Orthorhombic MnFeCo2Pb2 from first principles

MnFeCo2Pb2 was derived from MnCoGe (Pnma) by making a 1 + 1 superlattice of Mn and Fe (010) planes, then replacing Ge by Pb.

Method
The geometry is from PBEsol (VASP, 500 eV cutoff) under symmetry constraints. Single-point runs followed with r2SCAN (VASP) and MGGAC (VASP). Values from the machine-learned potential MACE-MPA-0 follow a separate relaxation.

Computing times, on virtual CPUs of a shared Intel Xeon server
Method | k-points | One run
PBEsol (VASP) | 8×5×4 | not given
r2SCAN (VASP) | 8×5×4 | not given
MGGAC (VASP) | 8×5×4 | not given
MACE-MPA-0 | n/a | under 1 s on 1 CPU
PBEsol+DMFT (w2dynamics) | 8×6×4 | 13 min on 16 CPUs
One run is the wall time to compute the 12-atom cell from scratch, at fixed geometry with those k-points, plus any analysis of its bands, orbitals and charges, which differs between methods. DMFT's k-points and times are for primitive cells, which can have fewer atoms, and one run covers its bands and all the iterations of its loop.

A machine-learned potential finds that this structure, once disturbed, distorts and gains at least 65 meV per atom. The formation energy's elemental references include antiferromagnetic fcc Mn. MGGAC is a meta-GGA whose exchange comes from a model hole and depends on the kinetic energy density alone. The density of states is a broadened average over interpolated bands, and can be 20% or more from the value at the Fermi level itself. Bulk MnFeCo2Pb2 was computed with parallel spins. At its relaxed geometry under PBEsol, one antiparallel start ends about 95 meV per magnetic atom higher, and no other order was tried.

Structure
Orthorhombic, Pmc21 (No. 26), with a = 4.345 Å, b = 7.720 Å, c = 5.433 Å
Fe 2b (1/2, 0.519, 0.496)
Mn 2a (0, 0.023, 0.003)
Co 2b (1/2, 0.189, 0.827), 2a (0, 0.319, 0.176)
Pb 2b (1/2, 0.156, 0.308), 2a (0, 0.657, 0.191)

Properties
Property | PBEsol | MACE-MPA-0 | r2SCAN | MGGAC
Formation energy (eV/atom) | 0.427 | 0.413 | n/a | n/a
Spin moment per atom (μB) | 1.32 | n/a | 1.52 | 1.57
Volume per atom (Å³) | 15.19 | 16.20 | n/a | n/a
Density of states within 0.4 eV of E_F (states/eV per atom) | 0.93 | n/a | 0.58 | 0.54

It has no band gap in PBEsol, and the states at the Fermi level are mainly Co d and Fe d. Dynamical mean-field theory (PBEsol+DMFT in w2dynamics; U = 7.3 eV and J = 0.88 eV on Co d; U = 6.6 eV and J = 0.82 eV on Fe d; U = 6 eV and J = 0.76 eV on Mn d) describes the paramagnet at 600 K. Such results depend on U and J. The paramagnet is a metal whose carriers scatter off the localised d electrons of Mn, so no mass enhancement is given. It has unscreened d moments of up to 3.4 μB.

Stability
At 0 K, MACE-MPA-0 finds it unstable, with imaginary vibration at the zone centre (down to 26i cm⁻¹). In PBEsol it is unstable against its elements.